Relaxed structures: Hf2TaS4Se2

In Hf2TaS4Se2, one Se atom in 8 was replaced by Cl or Sb. All runs used one cell of 36 atoms, in which the atoms and the lattice relaxed.

Hf2TaS4Se2 (P-1), relaxed in r2SCAN+D3(BJ):
{"group": "P-1", "cell": {"a": 3.564, "b": 6.056, "c": 9.465, "alpha": 89.09, "beta": 79.17, "gamma": 89.98}, "sites": [["Hf", "2i", 0.3368, 0.9984, 0.326], ["S", "2i", 0.1075, 0.2433, 0.7853], ["S", "2i", 0.4496, 0.2399, 0.101], ["Se", "2i", 0.2206, 0.735, 0.5587], ["Ta", "1a", 0, 0, 0]]}

Hf2TaS4Se2 (P-1), relaxed in rVV10:
{"group": "P-1", "cell": {"a": 3.608, "b": 6.051, "c": 9.573, "alpha": 89.07, "beta": 79.15, "gamma": 89.99}, "sites": [["Hf", "2i", 0.337, 0.9974, 0.3256], ["S", "2i", 0.1076, 0.2473, 0.7851], ["S", "2i", 0.4498, 0.2436, 0.1009], ["Se", "2i", 0.2203, 0.7304, 0.5592], ["Ta", "1a", 0, 0, 0]]}

Hf2TaS4Se2 (P-1), relaxed in HSE06+D3(BJ):
{"group": "P-1", "cell": {"a": 3.514, "b": 5.83, "c": 9.346, "alpha": 89.16, "beta": 79.19, "gamma": 89.98}, "sites": [["Hf", "2i", 0.3368, 0.9964, 0.326], ["S", "2i", 0.1067, 0.2566, 0.7868], ["S", "2i", 0.4494, 0.2507, 0.1016], ["Se", "2i", 0.2202, 0.7242, 0.5594], ["Ta", "1a", 0, 0, 0]]}

Cl substituting for Se in Hf2TaS4Se2 (P-1), 1 in 8, relaxed in r2SCAN+D3(BJ):
36
Lattice="-0.0428 -7.1142 6.0515 0.041 -7.1161 -6.0539 9.2814 1.78 -0.0663" pbc="T T T"
Cl 5.222 -5.336 -4.656
S 2.031 -7.122 -4.611
S 8.343 -7.145 -4.607
Se 4.132 -10.687 -1.602
Se 4.117 -7.103 -1.649
Se 4.112 -3.565 -1.639
S 0.959 -8.857 -1.491
S 7.31 -8.843 -1.527
S 0.971 -5.341 -1.513
S 7.291 -5.318 -1.537
S 0.956 -1.809 -1.468
S 7.305 -1.813 -1.538
Hf 2.86 -12.445 -0.106
Hf 6.349 -10.594 -0.091
Hf 6.295 -0.113 -0.098
Hf 3.045 -8.861 -0.019
Ta 9.27 -8.647 -0.039
Hf 6.244 -7.052 -0.041
Ta -0.001 -7.011 0.013
Hf 3.018 -5.338 0.002
Ta 0.026 -3.71 0.024
Hf 6.259 -3.582 -0.042
Hf 3.033 -1.811 -0.009
Ta 9.252 1.575 -0.034
S 8.353 -10.674 1.325
S 1.987 -10.658 1.441
S 1.994 -7.111 1.472
S 8.313 -7.069 1.459
S 1.991 -3.57 1.486
S 8.309 -3.563 1.47
Se 5.186 -8.924 1.561
Se 5.169 -5.329 1.607
Se 5.176 -1.757 1.587
Se 4.08 -7.105 4.445
S 7.248 -5.37 4.558
S 0.825 -5.333 4.633

Cl substituting for Se in Hf2TaS4Se2 (P-1), 1 in 8, relaxed in HSE06+D3(BJ):
36
Lattice="-0.041 -7.0168 5.8301 0.0366 -7.0228 -5.8372 9.1591 1.7578 -0.0593" pbc="T T T"
S 8.229 -7.055 -4.376
S 1.991 -7.035 -4.373
Cl 5.151 -5.269 -4.432
Se 4.052 -7.009 -1.66
Se 4.05 -3.517 -1.652
Se 4.072 -10.543 -1.598
S 7.2 -5.245 -1.565
S 7.219 -1.794 -1.563
S 0.946 -8.736 -1.503
S 7.222 -8.723 -1.539
S 0.963 -5.271 -1.538
S 0.948 -1.79 -1.482
Hf 2.833 -12.276 -0.082
Hf 6.257 -10.453 -0.09
Hf 6.155 -6.942 -0.056
Ta 9.155 -5.132 -0.055
Hf 6.183 -3.537 -0.055
Hf 6.21 -0.124 -0.1
Hf 3 -8.722 -0.006
Ta 9.144 -8.514 -0.036
Hf 2.97 -5.261 0.011
Ta 0.022 -3.682 0.02
Hf 2.998 -1.804 0.001
Ta 9.139 1.537 -0.031
S 8.246 -10.527 1.329
S 1.945 -10.508 1.46
S 1.956 -7.009 1.497
S 8.196 -6.964 1.466
S 1.958 -3.524 1.51
S 8.192 -3.512 1.491
Se 5.118 -8.797 1.564
Se 5.108 -5.255 1.612
Se 5.114 -1.74 1.596
Se 4.024 -7.005 4.228
S 7.164 -5.298 4.331
S 0.819 -5.26 4.424

Sb substituting for Se in Hf2TaS4Se2 (P-1), 1 in 8, relaxed in r2SCAN+D3(BJ):
36
Lattice="-0.085 -7.1483 6.1032 0.0887 -7.1525 -6.1083 9.3332 1.7852 -0.1364" pbc="T T T"
S 8.461 -7.115 -4.753
S 2.081 -7.154 -4.692
Sb 5.302 -5.368 -4.302
Se 4.114 -10.71 -1.708
S 7.342 -8.94 -1.566
Se 4.141 -7.147 -1.645
Se 4.142 -3.581 -1.645
S 7.345 -1.775 -1.562
S 0.958 -8.949 -1.487
S 7.316 -5.382 -1.535
S 0.974 -1.769 -1.503
S 0.919 -5.369 -1.402
Ta 9.329 -9.133 -0.157
Hf 3.077 -12.52 -0.065
Hf 6.258 -10.745 -0.148
Hf 6.282 -7.18 -0.058
Hf 3.01 -5.354 -0.053
Ta 9.299 -1.569 -0.134
Hf 6.266 0.041 -0.141
Ta 0.03 -14.206 -0.028
Hf 3.047 -8.96 -0.047
Ta 0.008 -7.277 -0.037
Hf 6.325 -3.566 -0.047
Hf 3.077 -1.775 -0.042
S 8.4 -7.177 1.317
S 8.433 -3.561 1.258
S 1.992 -10.744 1.403
S 8.366 -10.745 1.353
S 1.992 -7.176 1.414
S 1.994 -3.54 1.409
Se 5.192 -8.948 1.532
Se 5.192 -5.366 1.524
Se 5.204 -1.787 1.525
Se 4.036 -7.165 4.398
S 7.267 -5.351 4.509
S 0.897 -5.367 4.564

Sb substituting for Se in Hf2TaS4Se2 (P-1), 1 in 8, relaxed in HSE06+D3(BJ):
36
Lattice="-0.07 -7.0529 5.8622 0.0739 -7.0566 -5.8666 9.2097 1.7611 -0.11" pbc="T T T"
S 8.325 -7.019 -4.483
S 2.028 -7.051 -4.418
Sb 5.226 -5.299 -4.063
Se 4.053 -10.561 -1.706
S 7.261 -8.82 -1.571
Se 4.083 -7.052 -1.632
Se 4.085 -3.531 -1.631
S 7.263 -1.755 -1.565
S 0.948 -8.836 -1.49
S 7.224 -5.313 -1.535
S 0.97 -1.743 -1.506
S 0.904 -5.292 -1.403
Hf 3.04 -12.353 -0.051
Hf 6.177 -10.602 -0.15
Ta 9.208 -9.032 -0.128
Ta 9.178 -1.539 -0.108
Hf 6.186 0.044 -0.144
Ta 0.031 -13.993 -0.021
Hf 3.005 -8.851 -0.023
Ta 0.003 -7.186 -0.032
Hf 6.195 -7.092 -0.049
Hf 2.97 -5.28 -0.024
Hf 6.238 -3.513 -0.038
Hf 3.037 -1.74 -0.014
S 8.324 -3.512 1.289
S 1.954 -10.608 1.435
S 8.24 -10.601 1.395
S 1.951 -7.084 1.443
S 8.284 -7.087 1.352
S 1.953 -3.487 1.441
Se 5.128 -5.296 1.543
Se 5.142 -1.759 1.545
Se 5.128 -8.835 1.551
Se 3.989 -7.075 4.16
S 0.914 -5.296 4.308
S 7.204 -5.278 4.26
